TaW3GeSi7 (P4mm)

The starting structure is that of WSi2 (I4/mmm), with 1/8 of the Si replaced by Ge and 1/4 of the W replaced by Ta in one ordered arrangement.

How was it computed?
Structure relaxed by r2SCAN in our DFT code. Relaxed separately: PBEsol (our DFT code), the machine-learned potential SevenNet-l3i5 and the hybrid HSE06 (our DFT code).

Computing times, on virtual CPUs of a shared AMD EPYC server
Method | k-points | One run
r2SCAN (our DFT code) | 6×6×4 | 59 s on 1 CPU
r2SCAN (VASP) | 6×6×4 | not given
PBEsol (our DFT code) | 6×6×4 | 36 s on 1 CPU
SCAN (VASP) | 6×6×4 | not given
HSE06 (our DFT code) | 6×6×4 | 80 s on 4 CPUs
SevenNet-l3i5 | n/a | under 1 s on 1 CPU
One run is the wall time to compute the 12-atom cell from scratch, at fixed geometry with those k-points, plus any analysis of its bands, orbitals and charges, which differs between methods.

HSE06 tends to make a metal's bands too wide and its moments too large, so a GGA is often nearer to measurement. The density of states is a broadened average over interpolated bands, and can be 20% or more from the value at the Fermi level itself. The k-mesh alone can make changes of about 3% in the density of states, so its trend here is hardly resolved.

What does the calculation predict?
Property | r2SCAN | PBEsol | SevenNet-l3i5 | HSE06
Formation energy (eV/atom) | −0.259 | −0.402 | −0.306 | −0.318
Bulk modulus (GPa) | n/a | 217 | 214 | 224
Density of states within 0.4 eV of E_F (states/eV per atom) | 0.22 | 0.24 | n/a | 0.20
Shear modulus (GPa) | n/a | 168 | 93 | 171

What is known of its stability?
At 0 K, PBEsol finds no imaginary vibration at the zone centre.

Where are the atoms?
The crystal is tetragonal (P4mm). Its primitive cell in extended XYZ format, in Å:
12
Lattice="4.5797 0 0 0 4.5797 0 0 0 7.9338" pbc="T T T"
Si 0 0 5.293
Si 0 2.29 1.303
Si 0 2.29 6.601
Si 2.29 0 1.303
Si 2.29 0 6.601
Si 2.29 2.29 5.275
Si 2.29 2.29 2.679
Ge 0 0 2.651
Ta 0 0 7.916
W 0 2.29 3.989
W 2.29 0 3.989
W 2.29 2.29 0.004